Relaxed structures: HfO2

Biaxial strain was applied to HfO2 in the (001) plane. Positive strain is tensile. The atoms and the rest of the lattice relaxed, so that the only stress is the imposed one.

HfO2 (P42/mnm), relaxed in rSCAN (VASP):
{"group": "P4_2/mnm", "cell": {"a": 4.811, "c": 3.203}, "sites": [["Hf", "2a", 0, 0, 0], ["O", "4f", 0.1949, 0.8051, 0.5]]}

HfO2 (P42/mnm), -0.8% biaxial strain in the (001) plane, relaxed in PBEsol (VASP):
{"group": "P4_2/mnm", "cell": {"a": 4.772, "c": 3.215}, "sites": [["Hf", "2a", 0, 0, 0], ["O", "4f", 0.1945, 0.8055, 0.5]]}

HfO2 (P42/mnm), -0.8% biaxial strain in the (001) plane, relaxed in LDA (Quantum ESPRESSO):
{"group": "P4_2/mnm", "cell": {"a": 4.747, "c": 3.208}, "sites": [["Hf", "2a", 0, 0, 0], ["O", "4f", 0.1944, 0.8056, 0.5]]}

HfO2 (P42/mnm), -0.8% biaxial strain in the (001) plane, relaxed in rSCAN (VASP):
{"group": "P4_2/mnm", "cell": {"a": 4.769, "c": 3.221}, "sites": [["Hf", "2a", 0, 0, 0], ["O", "4f", 0.1945, 0.8055, 0.5]]}

HfO2 (P42/mnm), +0.8% biaxial strain in the (001) plane, relaxed in PBEsol (VASP):
{"group": "P4_2/mnm", "cell": {"a": 4.849, "c": 3.182}, "sites": [["Hf", "2a", 0, 0, 0], ["O", "4f", 0.1952, 0.8048, 0.5]]}

HfO2 (P42/mnm), +0.8% biaxial strain in the (001) plane, relaxed in LDA (Quantum ESPRESSO):
{"group": "P4_2/mnm", "cell": {"a": 4.823, "c": 3.175}, "sites": [["Hf", "2a", 0, 0, 0], ["O", "4f", 0.1952, 0.8048, 0.5]]}

HfO2 (P42/mnm), +0.8% biaxial strain in the (001) plane, relaxed in rSCAN (VASP):
{"group": "P4_2/mnm", "cell": {"a": 4.846, "c": 3.189}, "sites": [["Hf", "2a", 0, 0, 0], ["O", "4f", 0.1951, 0.8049, 0.5]]}

HfO2 (P42/mnm), +1.6% biaxial strain in the (001) plane, relaxed in PBEsol (VASP):
{"group": "P4_2/mnm", "cell": {"a": 4.888, "c": 3.167}, "sites": [["Hf", "2a", 0, 0, 0], ["O", "4f", 0.1953, 0.8047, 0.5]]}

HfO2 (P42/mnm), +1.6% biaxial strain in the (001) plane, relaxed in LDA (Quantum ESPRESSO):
{"group": "P4_2/mnm", "cell": {"a": 4.862, "c": 3.16}, "sites": [["Hf", "2a", 0, 0, 0], ["O", "4f", 0.1954, 0.8046, 0.5]]}

HfO2 (P42/mnm), +1.6% biaxial strain in the (001) plane, relaxed in rSCAN (VASP):
{"group": "P4_2/mnm", "cell": {"a": 4.884, "c": 3.174}, "sites": [["Hf", "2a", 0, 0, 0], ["O", "4f", 0.1952, 0.8048, 0.5]]}

HfO2 (P42/mnm), +1.6% biaxial strain in the (001) plane, other dimensions held, relaxed in PBEsol (VASP):
{"group": "P4_2/mnm", "cell": {"a": 4.888, "c": 3.198}, "sites": [["Hf", "2a", 0, 0, 0], ["O", "4f", 0.1947, 0.8053, 0.5]]}

HfO2 (P42/mnm), +1.6% biaxial strain in the (001) plane, other dimensions held, relaxed in LDA (Quantum ESPRESSO):
{"group": "P4_2/mnm", "cell": {"a": 4.862, "c": 3.191}, "sites": [["Hf", "2a", 0, 0, 0], ["O", "4f", 0.1948, 0.8052, 0.5]]}

HfO2 (P42/mnm), +1.6% biaxial strain in the (001) plane, other dimensions held, relaxed in rSCAN (VASP):
{"group": "P4_2/mnm", "cell": {"a": 4.884, "c": 3.203}, "sites": [["Hf", "2a", 0, 0, 0], ["O", "4f", 0.1946, 0.8054, 0.5]]}
